Computed properties of HfZr2WI12 (R-3m)

This crystal was built from HfZr2WCl12 (R-3m; itself made from ZrVF6 by substitution) by replacing Cl by I.

How was it computed?
LDA: plane-wave DFT (our DFT code), gave the structure
PET-MAD-S 1.6: machine-learned potential, relaxed for itself

Computing times, on virtual CPUs of a shared Intel Xeon (Granite Rapids) server
Method | k-points | One run
LDA (our DFT code) | 4×4×4 | 3.1 min on 2 CPUs
r2SCAN (VASP) | 4×4×4 | not given
HSE06 (our DFT code) | 2×2×2 | 17 min on 4 CPUs
PET-MAD-S 1.6 | n/a | under 1 s on 1 CPU
One run is the wall time to compute the 16-atom cell from scratch, at fixed geometry with those k-points, plus any analysis of its bands, orbitals and charges, which differs between methods.

A machine-learned potential finds that this structure, once disturbed, distorts and gains at least 132 meV per atom. The formation energy's elemental references include the I2 molecule.

Where are the atoms?
{"space_group": "R-3m (No. 166, hexagonal axes)", "abc_angstrom": [7.845, 7.845, 38.372], "angles": [90, 90, 120], "sites": [["I", "18h", 0.3225, 0.1613, 0.0406], ["I", "18h", 0.5008, 0.0016, 0.1249], ["Zr", "6c", 0, 0, 0.2552], ["Hf", "3b", 0, 0, 0.5], ["W", "3a", 0, 0, 0]]}

Hf has 6 I at 2.78 Å; Zr has 6 I at 2.75 to 2.88 Å; W has 6 I at 2.69 Å.

What does the calculation predict?
Formation energy (eV/atom): LDA gives −0.755, PET-MAD-S 1.6 gives −0.643
Volume per atom (Å³): LDA gives 42.60, PET-MAD-S 1.6 gives 45.69

It has no band gap in LDA.

What is known of its stability?
At 0 K, PET-MAD-S 1.6 finds it unstable, with imaginary vibration at the zone centre (down to 32i cm⁻¹).